Relaxed structures: HfZrGe2O8

Biaxial strain was applied to HfZrGe2O8 in the (100) plane. Positive strain is tensile. The atoms and the rest of the lattice relaxed, so that the only stress is the imposed one.

HfZrGe2O8 (I-4), -1% biaxial strain in the (100) plane, relaxed in PBE (GPAW):
{"group": "C2", "cell": {"a": 6.922, "b": 10.545, "c": 4.864, "beta": 134.37}, "sites": [["Ge", "2a", 0, 0.9983, 0], ["Ge", "2b", 0, 0.7516, 0.5], ["Hf", "2b", 0, 0.2493, 0.5], ["O", "4c", 0.1733, 0.0832, 0.9041], ["O", "4c", 0.1744, 0.6671, 0.4057], ["O", "4c", 0.2314, 0.4165, 0.5554], ["O", "4c", 0.2321, 0.3332, 0.0552], ["Zr", "2a", 0, 0.5007, 0]]}

HfZrGe2O8 (I-4), +2% biaxial strain in the (100) plane, other dimensions held, relaxed in PBE (GPAW):
{"group": "C2", "cell": {"a": 7.017, "b": 10.864, "c": 4.913, "beta": 134.43}, "sites": [["Ge", "2a", 0, 0.999, 0], ["Ge", "2b", 0, 0.751, 0.5], ["Hf", "2b", 0, 0.2491, 0.5], ["O", "4c", 0.1739, 0.0806, 0.4444], ["O", "4c", 0.1752, 0.6698, 0.945], ["O", "4c", 0.2303, 0.4195, 0.9065], ["O", "4c", 0.2312, 0.3302, 0.4085], ["Zr", "2a", 0, 0.5008, 0]]}
